Relaxed structures: La2Ni2Ag

In La2Ni2Ag, every Ni atom was replaced by Fe, Pd, Ir or Pt. Each began in the structure of La2Ni2Ag, and the atoms and the lattice relaxed within its symmetry.

La2Ni2Ag (Cmmm), relaxed in WC (SIESTA):
{"group": "Cmmm", "cell": {"a": 3.952, "b": 13.892, "c": 3.823}, "sites": [["Ag", "2c", 0, 0.5, 0.5], ["La", "4i", 0, 0.1334, 0], ["Ni", "4j", 0, 0.3023, 0.5]]}

La2Pt2Ag (Cmmm), relaxed in WC (SIESTA):
{"group": "Cmmm", "cell": {"a": 4.253, "b": 14.682, "c": 3.853}, "sites": [["Ag", "2c", 0, 0.5, 0.5], ["La", "4i", 0, 0.1352, 0], ["Pt", "4j", 0, 0.3133, 0.5]]}

La2Pd2Ag (Cmmm), held on the lattice of La2Ni2Ag, relaxed in PBEsol (VASP):
{"group": "Cmmm", "cell": {"a": 3.954, "b": 13.896, "c": 3.818}, "sites": [["Ag", "2c", 0, 0.5, 0.5], ["La", "4i", 0, 0.1256, 0], ["Pd", "4j", 0, 0.3116, 0.5]]}
